Tetragonal MnZnZrO4 from first principles

The starting structure is that of Zn2TiO4 (P4322), with the Zn on one of its sites replaced by Mn, and Ti replaced by Zr.

VASP relaxed the atoms and the lattice in PBE+U, with PBE PAW potentials (O, Mn_pv, Zn, Zr_sv), a 520 eV cutoff, Gaussian smearing of 0.05 eV, U = 3.9 eV on Mn d and 4×4×3 k-points along the computed cell's own vectors. r2SCAN was run once at that geometry, with no U, from the same starting spins. The spins are collinear and spin–orbit coupling is left out, so no moment has an orbital part. An atom's moment is the part within a sphere round it, so the atoms' moments needn't add up to the cell's. In a test, such moments on V to Ni lay typically 0.2 to 0.4 μB from measured ordered moments. In a test, a search of spin orders like the one below ended with antiparallel spins for three in four known antiferromagnets, and with parallel ones for seven in eight ferromagnets.

Computing times, on virtual CPUs of a shared server
Method | k-points | Work | Runs | Total CPU time
PBE+U (VASP) | 4×4×3 | 1 cell of 28 atoms, relaxed | 6 | 3.4 h
r2SCAN (VASP) | 4×4×3 | 1 cell of 28 atoms, fixed geometry | 1 | 74 min
A total includes any relaxation, mostly from another method's geometry, and further runs for band edges, spin states, other properties or references, whose cells and meshes can differ.

The PBE+U formation energy is against the pure elements, each relaxed by the same method but with no U on Mn. It includes the fitted corrections of Wang et al. (2021) that the Materials Project uses: −0.687 eV for each O and −1.668 eV for each Mn. In a test on known compounds, such values lay typically 0.05 eV per atom from measured enthalpies, and over 0.18 in one case of ten. It doesn't show whether the crystal is stable against other compounds.

Property | Method and value
Net spin moment of the 28-atom cell | PBE+U gives 0.00 μB, r2SCAN gives 0.00 μB
Formation energy | PBE+U gives −2.705 eV/atom
Volume | PBE+U gives 12.66 Å³ per atom

In PBE+U the state given has antiparallel spins that cancel, and a gap at the computed k-points. Its spins started with sizes of 5 μB on Mn. The crystal was first relaxed from a start with parallel spins, and two other patterns of signs were then tried at that geometry. The lower lay 29 meV per atom of Mn below the first state, so it was relaxed in its turn and is the one given. The first had parallel spins, with a net moment of 20.00 μB for this cell. An order that wasn't tried may lie lower. The relaxation kept the symmetry of the atoms and their starting spins. Any distortions of under 0.02 Å were then averaged out.

The crystal is tetragonal (P4322). Its 28-atom cell in POSCAR format:
MnZnZrO4
1.0
6.33 0 0
0 6.33 0
0 0 8.8498
O Mn Zn Zr
16 4 4 4
Direct
0.5207 0.7385 0.7379
0.5207 0.2615 0.7621
0.7389 0.9916 0.5006
0.7389 0.0084 0.9994
0.7385 0.5207 0.5121
0.7385 0.4793 0.9879
0.9916 0.7389 0.7494
0.9916 0.2611 0.7506
0.0084 0.7389 0.2506
0.0084 0.2611 0.2494
0.2615 0.5207 0.4879
0.2615 0.4793 0.0121
0.2611 0.9916 0.4994
0.2611 0.0084 0.0006
0.4793 0.7385 0.2621
0.4793 0.2615 0.2379
0 0.2286 0
0 0.7714 0.5
0.2286 0 0.25
0.7714 0 0.75
0.2577 0.2577 0.625
0.2577 0.7423 0.875
0.7423 0.2577 0.375
0.7423 0.7423 0.125
0.2299 0.5 0.25
0.5 0.7701 0.5
0.5 0.2299 0
0.7701 0.5 0.75

Spin moments in μB, in the same order of atoms:
PBE+U: −0.02 −0.02 0.00 0.00 0.02 0.02 0.00 0.00 0.00 0.00 0.02 0.02 0.00 0.00 −0.02 −0.02 4.58 4.58 −4.58 −4.58 0.00 0.00 0.00 0.00 0.00 0.00 0.00 0.00
r2SCAN: −0.04 −0.04 0.00 0.00 0.04 0.04 0.00 0.00 0.00 0.00 0.04 0.04 0.00 0.00 −0.04 −0.04 4.49 4.49 −4.49 −4.49 0.00 0.00 0.00 0.00 0.00 0.00 0.00 0.00